Relaxed structures: Cd2PtZn

Biaxial strain was applied to Cd2PtZn in the (001) plane. Positive strain is tensile. The atoms and the rest of the lattice relaxed, so that the only stress is the imposed one.

Cd2PtZn (P4/mmm), -1.2% biaxial strain in the (001) plane, relaxed in PBEsol (VASP):
{"group": "P4/mmm", "cell": {"a": 3.444, "c": 5.744}, "sites": [["Cd", "2g", 0, 0, 0.2483], ["Pt", "1c", 0.5, 0.5, 0], ["Zn", "1d", 0.5, 0.5, 0.5]]}

Cd2PtZn (P4/mmm), -2.4% biaxial strain in the (001) plane, relaxed in PBEsol (VASP):
{"group": "P4/mmm", "cell": {"a": 3.402, "c": 5.835}, "sites": [["Cd", "2g", 0, 0, 0.2487], ["Pt", "1c", 0.5, 0.5, 0], ["Zn", "1d", 0.5, 0.5, 0.5]]}

Cd2PtZn (P4/mmm), -3.6% biaxial strain in the (001) plane, relaxed in PBEsol (VASP):
{"group": "P4/mmm", "cell": {"a": 3.36, "c": 5.937}, "sites": [["Cd", "2g", 0, 0, 0.249], ["Pt", "1c", 0.5, 0.5, 0], ["Zn", "1d", 0.5, 0.5, 0.5]]}

Cd2PtZn (P4/mmm), -3.6% biaxial strain in the (001) plane, other dimensions held, relaxed in PBEsol (VASP):
{"group": "P4/mmm", "cell": {"a": 3.36, "c": 5.668}, "sites": [["Cd", "2g", 0, 0, 0.2512], ["Pt", "1c", 0.5, 0.5, 0], ["Zn", "1d", 0.5, 0.5, 0.5]]}
